Computed properties of Ni3Pd2CuSn2 (Pm)

Ni3Pd2CuSn2 was derived from Ni3Au2CuSn2 (Pm; itself made from Ni3Sn by substitution) by replacing Au by Pd.

The geometry is from r2SCAN (our DFT code, 500 eV cutoff) under symmetry constraints. Single-point runs followed with the hybrid HSE06 (our DFT code) and the hybrid HSEsol (our DFT code). Values from PBEsol (our DFT code) follow a separate relaxation.

Computing times, on virtual CPUs of a shared AMD EPYC server
Method | k-points | One run
r2SCAN (our DFT code) | 8×8×8 | 3.6 min on 1 CPU
r2SCAN (VASP) | 8×8×8 | not given
PBEsol (our DFT code) | 8×8×8 | 2.5 min on 1 CPU
OFR2 (VASP) | 8×8×8 | not given
r2SCAN (our DFT code, second run) | 8×8×8 | 2.4 min on 1 CPU
HSE06 (our DFT code) | 7×7×7 | 2.2 min on 8 CPUs
HSEsol (our DFT code) | 7×7×7 | 99 s on 8 CPUs
One run is the wall time to compute the 8-atom cell from scratch, at fixed geometry with those k-points, plus any analysis of its bands, orbitals and charges, which differs between methods.

The properties listed below are for a state with no moment on Ni. HSE06 tends to make a metal's bands too wide and its moments too large, so a GGA is often nearer to measurement. HSEsol tends to make a metal's bands too wide and its moments too large, so a GGA is often nearer to measurement. HSEsol is HSE06's screened hybrid on PBEsol in place of PBE. The density of states is a broadened average over interpolated bands, and can be 20% or more from the value at the Fermi level itself.

Property | r2SCAN | HSE06 | PBEsol | HSEsol
Formation energy (eV/atom) | −0.186 | n/a | −0.261 | n/a
Volume per atom (Å³) | 14.02 | n/a | 13.82 | n/a
Density of states at E_F (states/eV per atom) | 0.50 | 0.37 | 0.52 | 0.37

It has no band gap in r2SCAN. It has none in HSE06 or HSEsol either. The machine-learned potential SevenNet-0 has no result, as it relaxes the parent to another structure.

The crystal is monoclinic (Pm). Its primitive cell in POSCAR format:
Ni3Pd2CuSn2
1.0
-2.5937 0 4.7809
0 4.3874 0
-2.7632 0 -4.7625
Ni Cu Sn Pd
3 1 2 2
Direct
0.8441 0.5 0.1684
0.1749 0 0.3276
0.1757 0 0.8515
0.301 0.5 0.156
0.3239 0.5 0.6642
0.6743 0 0.3285
0.676 0 0.8453
0.83 0.5 0.6584